Relaxed structures: CrMnSe2

Films of CrMnSe2 with (10-10) faces were cut to different thicknesses. Each has the bulk's composition, and bare surfaces. The in-plane lattice was held at the bulk's, and all atoms relaxed.

The (10-10) surface of CrMnSe2 (P-3m1), 6.6 Å film, spin-polarized, not the ground state, relaxed in PBE (VASP):
8
Lattice="3.8014 0 0 0 5.9022 0 0 0 18.4865" pbc="T T F"
Se 0 1.561 6.513
Mn 1.901 0.117 7.618
Cr 1.901 2.901 7.68
Se 0 4.403 8.55
Se 1.901 1.499 9.936
Cr 0 3.001 10.807
Mn 0 5.785 10.869
Se 1.901 4.341 11.973

The (10-10) surface of CrMnSe2 (P-3m1), 9.9 Å film, spin-polarized, not the ground state, relaxed in PBE (VASP):
12
Lattice="3.8014 0 0 0 5.9022 0 0 0 21.7784" pbc="T T F"
Se 0 1.525 6.486
Mn 1.901 0.092 7.629
Cr 1.901 2.894 7.617
Se 0 4.362 8.617
Se 1.901 1.518 9.864
Mn 0 0 10.889
Cr 0 2.951 10.889
Se 1.901 4.384 11.915
Se 0 1.54 13.161
Mn 1.901 5.81 14.149
Cr 1.901 3.008 14.161
Se 0 4.377 15.292

The (10-10) surface of CrMnSe2 (P-3m1), 13.2 Å film, spin-polarized, not the ground state, relaxed in PBE (VASP):
16
Lattice="3.8014 0 0 0 5.9022 0 0 0 25.0703" pbc="T T F"
Se 0 1.551 6.477
Mn 1.901 0.111 7.606
Cr 1.901 2.916 7.622
Se 0 4.383 8.623
Se 1.901 1.507 9.859
Cr 0 2.957 10.858
Mn 0 5.889 10.903
Se 1.901 4.354 11.972
Se 0 1.548 13.098
Mn 1.901 0.013 14.168
Cr 1.901 2.945 14.213
Se 0 4.396 15.211
Se 1.901 1.519 16.447
Cr 0 2.986 17.448
Mn 0 5.791 17.464
Se 1.901 4.351 18.593
